Orthorhombic Ti3Zn2In from first principles

Ti3Zn2In was derived from Ti3Zn2Ga (Cmmm) by replacing Ga by In.

Method
The DFT code relaxed the cell in r2SCAN, with the DFT code's soft PAW datasets, plane waves to 500 eV, Gaussian smearing of 0.1 eV. A copy was also relaxed with the hybrid HSE06, PBEsol and the machine-learned potential MACE-MPA-0.

Computing times, on virtual CPUs of a shared AMD EPYC server
Method | k-points | One run
r2SCAN | 10×10×10 | 2.4 min on 1 CPU
PBEsol | 10×10×10 | 1.7 min on 1 CPU
r2SCAN+D3(BJ) | 10×10×10 | 73 s on 2 CPUs
HSE06 | 8×8×8 | 3.1 min on 12 CPUs
MACE-MPA-0 | n/a | under 1 s on 1 CPU
PBEsol+DMFT (w2dynamics) | 10×8×10 | not given
One run is the wall time to compute the 6-atom cell from scratch, at fixed geometry with those k-points, plus any analysis of its bands, orbitals and charges, which differs between methods. DMFT's k-points and times are for primitive cells, which can have fewer atoms, and one run covers its bands and all the iterations of its loop.

r2SCAN tends to overstate a metal's moments. HSE06 tends to make a metal's bands too wide and its moments too large, so a GGA is often nearer to measurement. The density of states is a broadened average over interpolated bands, and can be 20% or more from the value at the Fermi level itself. The spins were started parallel, and another order may lie lower.

Structure
The crystal is orthorhombic (Cmmm). Its primitive cell in POSCAR format:
Ti3Zn2In
1.0
2.0091 -6.0176 0
2.0091 6.0176 0
0 0 4.1383
Ti Zn In
3 2 1
Direct
0 0 0
0.6713 0.3287 0
0.3287 0.6713 0
0.8278 0.1722 0.5
0.1722 0.8278 0.5
0.5 0.5 0.5

Properties
Property | r2SCAN | HSE06 | PBEsol | MACE-MPA-0
Formation energy (eV/atom) | −0.263 | −0.262 | −0.210 | −0.179
Spin moment per atom (μB) | 0.50 | 0.59 | 0.01 | n/a
Volume per atom (Å³) | 16.68 | 16.86 | 16.04 | 16.71
Bulk modulus (GPa) | n/a | n/a | 116 | 110
Density of states at E_F (states/eV per atom) | 0.51 | 0.35 | 1.03 | n/a
Shear modulus (GPa) | n/a | n/a | 50 | 53
Debye temperature from elasticity (K) | n/a | n/a | 361 | 374
Highest phonon at Γ (cm⁻¹) | 261 | 259 | 263 | 232

It has no band gap in r2SCAN, and the states at the Fermi level are mainly Ti d. It has none in HSE06 either. Dynamical mean-field theory (PBEsol+DMFT in w2dynamics; U = 3.7 eV and J = 0.57 eV on Ti d) describes the paramagnet at 600 K. Such results depend on U and J. The paramagnet is a Fermi liquid. It has a mass enhancement of 1.5 and no large unscreened d moment.

Stability
At 0 K, r2SCAN finds no imaginary vibration at the zone centre.